Triclinic Be2ZnCd3O6 from first principles

Be2ZnCd3O6 was derived from BeZn2Te3 (Imm2; itself made from ZnTe by substitution) by replacing 75% of the Zn by Cd in an ordered pattern, then replacing Te by O.

Structure relaxed by PBEsol in our DFT code. Also run on that structure: the hybrid HSE06@PBE (GPAW). Relaxed separately: the machine-learned potential SevenNet-0+D3(BJ).

Computing times, on virtual CPUs of a shared Intel Xeon (Granite Rapids) server
Method | k-points | One run
PBEsol (our DFT code) | 6×6×5 | 5.2 min on 1 CPU
mBJ (VASP) | 6×6×5 | not given
HSE06@PBE (GPAW) | 3×3×3 | not given
SevenNet-0+D3(BJ) | n/a | under 1 s on 1 CPU
One run is the wall time to compute the 12-atom cell from scratch, at fixed geometry with those k-points, plus any analysis of its bands, orbitals and charges, which differs between methods.

A machine-learned potential finds that this structure, once disturbed, distorts and gains at least 22 meV per atom.

The crystal is triclinic, P1 (No. 1), with a = 5.561 Å, b = 5.584 Å, c = 5.601 Å, α = 101.5°, β = 101.0°, γ = 119.7°. Its sites are Be (0.745, 0.756, 0.237), (0.263, 0.257, 0.753); Cd (0.423, 0.104, 0.256), (0.914, 0.592, 0.738), (0.090, 0.419, 0.242); Zn (0.594, 0.905, 0.749); O (0.986, 0.718, 0.151), (0.489, 0.178, 0.667), (0.415, 0.417, 0.086), (0.891, 0.918, 0.591), (0.700, 0.982, 0.125), (0.240, 0.504, 0.655).

At 0 K, SevenNet-0+D3(BJ) finds no imaginary vibration at the zone centre.

Band gap (eV): PBEsol gives 0.67, HSE06@PBE gives 2.21
Formation energy (eV/atom): PBEsol gives −1.575, SevenNet-0+D3(BJ) gives −1.595
Volume per atom (Å³): PBEsol gives 11.60, SevenNet-0+D3(BJ) gives 11.97
Bulk modulus (GPa): SevenNet-0+D3(BJ) gives 122
Harmonic-mean electron mass (m_e): PBEsol gives 0.181

In PBEsol the gap is direct; the valence edge is mainly O p; the conduction edge is mainly Cd s and O s.